Trigonal NbMoN2 from first principles

This crystal was built from MoN (P63/mmc) by replacing 50% of the Mo by Nb in an ordered pattern.

How was it computed?
r2SCAN: meta-GGA DFT (our DFT code), gave the structure
HSE06: hybrid DFT (our DFT code), relaxed for itself
PBEsol: plane-wave DFT (our DFT code), relaxed for itself

Computing times, on virtual CPUs of a shared Intel Xeon server
Method | k-points | One run
r2SCAN (our DFT code) | 7×7×5 | 56 s on 1 CPU
r2SCAN (VASP) | 7×7×5 | not given
PBEsol (our DFT code) | 7×7×5 | 41 s on 1 CPU
v2-sregTM (VASP) | 7×7×5 | not given
r2SCAN (our DFT code, second run) | 7×7×5 | 23 s on 1 CPU
HSE12 (our DFT code) | 7×7×5 | 2.8 min on 6 CPUs
HSE06 (our DFT code) | 7×7×5 | 2.4 min on 6 CPUs
One run is the wall time to compute the 12-atom cell from scratch, at fixed geometry with those k-points, plus any analysis of its bands, orbitals and charges, which differs between methods.

HSE06 tends to make a metal's bands too wide and its moments too large, so a GGA is often nearer to measurement. The density of states is a broadened average over interpolated bands, and can be 20% or more from the value at the Fermi level itself.

Where are the atoms?
The crystal is trigonal (P-31m). Its primitive cell in extended XYZ format, in Å:
12
Lattice="0 5.0079 0 -4.337 2.504 0 0 0 5.7401" pbc="T T T"
N -0.007 1.666 1.441
N -1.439 4.169 1.441
N -2.891 1.677 1.441
N -2.891 3.331 4.299
N -0.007 3.342 4.299
N -1.439 0.838 4.299
Nb 0 0 0
Nb -1.446 2.504 0
Nb -2.891 5.008 2.87
Mo -2.891 5.008 0
Mo 0 0 2.87
Mo -1.446 2.504 2.87

What does the calculation predict?
Property | Method and value
Formation energy (eV/atom) | r2SCAN gives −0.828, HSE06 gives −0.737, PBEsol gives −0.906
Volume per atom (Å³) | r2SCAN gives 10.39, HSE06 gives 10.18, PBEsol gives 10.19
Bulk modulus (GPa) | PBEsol gives 355
Density of states within 0.4 eV of E_F (states/eV per atom) | r2SCAN gives 0.42, HSE06 gives 0.36, PBEsol gives 0.42

It has no band gap in r2SCAN, and the states at the Fermi level are mainly Mo d and Nb d. It has none in HSE12 or HSE06 either.

What is known of its stability?
At 0 K, PBEsol finds no imaginary vibration at the zone centre, though the machine-learned potential PET-MAD-S 1.6 finds it unstable, with imaginary vibration in a supercell of 48 atoms (down to 214i cm⁻¹).